Relaxed structures: Ni3N

One point defect at a time was put into Ni3N: N vacancy; Ni vacancy; N interstitial. The perfect cell has 24 atoms. Its lattice was held, and the atoms relaxed.

A neutral N vacancy in Ni3N (P6322), 24-atom cell, relaxed in PBEsol (VASP):
{"group": "R32", "cell": {"a": 7.879, "c": 12.727}, "sites": [["N", "6c", 0, 0, 0.1643], ["N", "9d", 0, 0.6594, 0], ["Ni", "18f", 0.1041, 0.5513, 0.7509], ["Ni", "18f", 0.1057, 0.2159, 0.4171], ["Ni", "18f", 0.1103, 0.2223, 0.7501]]}

A neutral Ni vacancy in Ni3N (P6322), 24-atom cell, relaxed in PBEsol (VASP):
23
Lattice="-2.2746 -3.9397 4.2425 4.5491 0 4.2425 -2.2746 3.9397 4.2425" pbc="T T T"
Ni -0.745 -1.303 4.23
Ni 1.498 0.014 4.243
Ni -0.753 1.328 4.219
N -2.246 -1.332 5.287
N 2.281 -1.303 5.29
N 0.03 2.632 5.315
Ni -1.523 -0.032 6.343
Ni -1.55 -2.633 6.36
Ni 0.75 -1.287 6.358
Ni 3.052 0.028 6.369
Ni 0.797 1.308 6.377
Ni -1.519 2.627 6.364
N -0.003 -2.612 7.426
N -2.294 1.275 7.404
N 2.268 1.272 7.464
Ni 1.506 -2.626 8.52
Ni -0.755 -1.277 8.464
Ni -3.064 0 8.504
Ni 1.495 -0.036 8.511
Ni -0.752 1.298 8.473
Ni 1.548 2.619 8.47
Ni -1.503 0.018 10.615
Ni 0.734 1.318 10.606

A neutral N interstitial in Ni3N (P6322), 24-atom cell, relaxed in PBEsol (VASP):
{"group": "R32", "cell": {"a": 7.879, "c": 12.727}, "sites": [["N", "3a", 0, 0, 0], ["N", "9d", 0, 0.3484, 0], ["N", "9e", 0, 0.6647, 0.5], ["Ni", "18f", 0.1058, 0.888, 0.4181], ["Ni", "18f", 0.1089, 0.5515, 0.7508], ["Ni", "18f", 0.1093, 0.2198, 0.7496]]}
